Relaxed structures: Ba2Cd

In Ba2Cd, one Cd atom in 9 was replaced by Al, In or Sn. All runs used one cell of 27 atoms, in which the atoms and the lattice relaxed.

Ba2Cd (I4/mmm), relaxed in r2SCAN+D3(BJ)-ATM:
{"group": "I4/mmm", "cell": {"a": 4.255, "c": 15.317}, "sites": [["Ba", "4e", 0, 0, 0.3699], ["Cd", "2a", 0, 0, 0]]}

Ba2Cd (I4/mmm), relaxed in HSE06:
{"group": "I4/mmm", "cell": {"a": 4.323, "c": 15.491}, "sites": [["Ba", "4e", 0, 0, 0.3689], ["Cd", "2a", 0, 0, 0]]}

Al substituting for Cd in Ba2Cd (I4/mmm), 1 in 9, relaxed in r2SCAN:
{"group": "I4/mmm", "cell": {"a": 12.839, "c": 15.474}, "sites": [["Al", "2a", 0, 0, 0], ["Ba", "4e", 0, 0, 0.3708], ["Ba", "16m", 0.1644, 0.1644, 0.1278], ["Ba", "16n", 0, 0.3332, 0.3706], ["Cd", "8h", 0.1667, 0.1667, 0.5], ["Cd", "8i", 0, 0.3341, 0]]}

Al substituting for Cd in Ba2Cd (I4/mmm), 1 in 9, relaxed in PBEsol:
{"group": "I4/mmm", "cell": {"a": 12.568, "c": 14.86}, "sites": [["Al", "2a", 0, 0, 0], ["Ba", "4e", 0, 0, 0.368], ["Ba", "16m", 0.1647, 0.1647, 0.1305], ["Ba", "16n", 0, 0.3332, 0.3681], ["Cd", "8h", 0.1667, 0.1667, 0.5], ["Cd", "8i", 0, 0.3334, 0]]}

Al substituting for Cd in Ba2Cd (I4/mmm), 1 in 9, relaxed in HSE06:
{"group": "I4/mmm", "cell": {"a": 12.939, "c": 15.483}, "sites": [["Al", "2a", 0, 0, 0], ["Ba", "4e", 0, 0, 0.3692], ["Ba", "16m", 0.1635, 0.1635, 0.1291], ["Ba", "16n", 0, 0.3333, 0.3687], ["Cd", "8h", 0.167, 0.167, 0.5], ["Cd", "8i", 0, 0.3341, 0]]}

In substituting for Cd in Ba2Cd (I4/mmm), 1 in 9, relaxed in r2SCAN:
{"group": "I4/mmm", "cell": {"a": 12.87, "c": 15.485}, "sites": [["Ba", "4e", 0, 0, 0.3702], ["Ba", "16m", 0.1662, 0.1662, 0.1289], ["Ba", "16n", 0, 0.3335, 0.371], ["Cd", "8h", 0.1659, 0.1659, 0.5], ["Cd", "8i", 0, 0.3338, 0], ["In", "2a", 0, 0, 0]]}

In substituting for Cd in Ba2Cd (I4/mmm), 1 in 9, relaxed in PBEsol:
{"group": "I4/mmm", "cell": {"a": 12.601, "c": 14.878}, "sites": [["Ba", "4e", 0, 0, 0.3673], ["Ba", "16m", 0.1667, 0.1667, 0.1316], ["Ba", "16n", 0, 0.3335, 0.3685], ["Cd", "8h", 0.1658, 0.1658, 0.5], ["Cd", "8i", 0, 0.3331, 0], ["In", "2a", 0, 0, 0]]}

In substituting for Cd in Ba2Cd (I4/mmm), 1 in 9, relaxed in HSE06:
{"group": "I4/mmm", "cell": {"a": 12.975, "c": 15.493}, "sites": [["Ba", "4e", 0, 0, 0.3686], ["Ba", "16m", 0.1655, 0.1655, 0.1304], ["Ba", "16n", 0, 0.3336, 0.3691], ["Cd", "8h", 0.1662, 0.1662, 0.5], ["Cd", "8i", 0, 0.3336, 0], ["In", "2a", 0, 0, 0]]}

Sn substituting for Cd in Ba2Cd (I4/mmm), 1 in 9, relaxed in r2SCAN:
{"group": "I4/mmm", "cell": {"a": 12.883, "c": 15.472}, "sites": [["Ba", "4e", 0, 0, 0.3713], ["Ba", "16m", 0.1646, 0.1646, 0.127], ["Ba", "16n", 0, 0.3325, 0.3706], ["Cd", "8h", 0.1663, 0.1663, 0.5], ["Cd", "8i", 0, 0.3407, 0], ["Sn", "2a", 0, 0, 0]]}

Sn substituting for Cd in Ba2Cd (I4/mmm), 1 in 9, relaxed in PBEsol:
{"group": "I4/mmm", "cell": {"a": 12.618, "c": 14.847}, "sites": [["Ba", "4e", 0, 0, 0.3678], ["Ba", "16m", 0.1652, 0.1652, 0.1299], ["Ba", "16n", 0, 0.3326, 0.3682], ["Cd", "8h", 0.1658, 0.1658, 0.5], ["Cd", "8i", 0, 0.3384, 0], ["Sn", "2a", 0, 0, 0]]}

Sn substituting for Cd in Ba2Cd (I4/mmm), 1 in 9, relaxed in r2SCAN+D3(BJ)-ATM:
{"group": "I4/mmm", "cell": {"a": 12.8, "c": 15.296}, "sites": [["Ba", "4e", 0, 0, 0.3702], ["Ba", "16m", 0.1649, 0.1649, 0.1278], ["Ba", "16n", 0, 0.3325, 0.3699], ["Cd", "8h", 0.1661, 0.1661, 0.5], ["Cd", "8i", 0, 0.3405, 0], ["Sn", "2a", 0, 0, 0]]}

Sn substituting for Cd in Ba2Cd (I4/mmm), 1 in 9, relaxed in HSE06:
{"group": "I4/mmm", "cell": {"a": 12.981, "c": 15.489}, "sites": [["Ba", "4e", 0, 0, 0.3699], ["Ba", "16m", 0.1636, 0.1636, 0.1283], ["Ba", "16n", 0, 0.3326, 0.3687], ["Cd", "8h", 0.1667, 0.1667, 0.5], ["Cd", "8i", 0, 0.3405, 0], ["Sn", "2a", 0, 0, 0]]}
